Crystal record: Zr8Sn (I4/mmm)

The starting structure is a calculated one from the Alexandria database (agm003300509).

Method
r2SCAN: meta-GGA DFT (our DFT code), gave the structure
HSE06: hybrid DFT (our DFT code), at the r2SCAN geometry
PBEsol: plane-wave DFT (our DFT code), relaxed for itself
MACE-MPA-0: machine-learned potential, relaxed for itself

Computing times, on virtual CPUs of a shared Intel Xeon server
Method | k-points | One run
r2SCAN (our DFT code) | 9×9×9 | 73 s on 2 CPUs
r2SCAN (VASP) | 9×9×9 | not given
PBEsol (our DFT code) | 9×9×9 | 92 s on 1 CPU
r2SCAN (our DFT code, second run) | 9×9×9 | 77 s on 2 CPUs
HSE06 (our DFT code) | 9×9×9 | 2.1 min on 16 CPUs
HISS (our DFT code) | 9×9×9 | 2.2 min on 16 CPUs
MACE-MPA-0 | n/a | under 1 s on 1 CPU
One run is the wall time to compute the 9-atom cell from scratch, at fixed geometry with those k-points, plus any analysis of its bands, orbitals and charges, which differs between methods.

HSE06 tends to make a metal's bands too wide and its moments too large, so a GGA is often nearer to measurement. The density of states is a broadened average over interpolated bands, and can be 20% or more from the value at the Fermi level itself.

Structure
data_Zr8Sn
_symmetry_space_group_name_H-M 'I4/mmm'
_symmetry_Int_Tables_number 139
_cell_length_a 9.732
_cell_length_b 9.732
_cell_length_c 4.356
_cell_angle_alpha 90
_cell_angle_beta 90
_cell_angle_gamma 90
loop_
_atom_site_label
_atom_site_fract_x
_atom_site_fract_y
_atom_site_fract_z
Zr1 0.335 0.335 0
Zr2 0 0.3321 0
Sn1 0 0 0

Stability
At 0 K, PBEsol finds no imaginary vibration at the zone centre.

Properties
Formation energy (eV/atom): r2SCAN gives −0.168, PBEsol gives −0.189, MACE-MPA-0 gives −0.142
Volume per atom (Å³): r2SCAN gives 22.92, PBEsol gives 21.98, MACE-MPA-0 gives 22.73
Bulk modulus (GPa): PBEsol gives 103, MACE-MPA-0 gives 94
Density of states at E_F (states/eV per atom): r2SCAN gives 0.97, HSE06 gives 0.81, PBEsol gives 0.99
Shear modulus (GPa): PBEsol gives 39, MACE-MPA-0 gives 29
Debye temperature from elasticity (K): PBEsol gives 278, MACE-MPA-0 gives 241
Highest phonon at Γ (cm⁻¹): PBEsol gives 182, MACE-MPA-0 gives 140

It has no band gap in r2SCAN, and the states at the Fermi level are mainly Zr d. It has none in HSE06 or HISS either.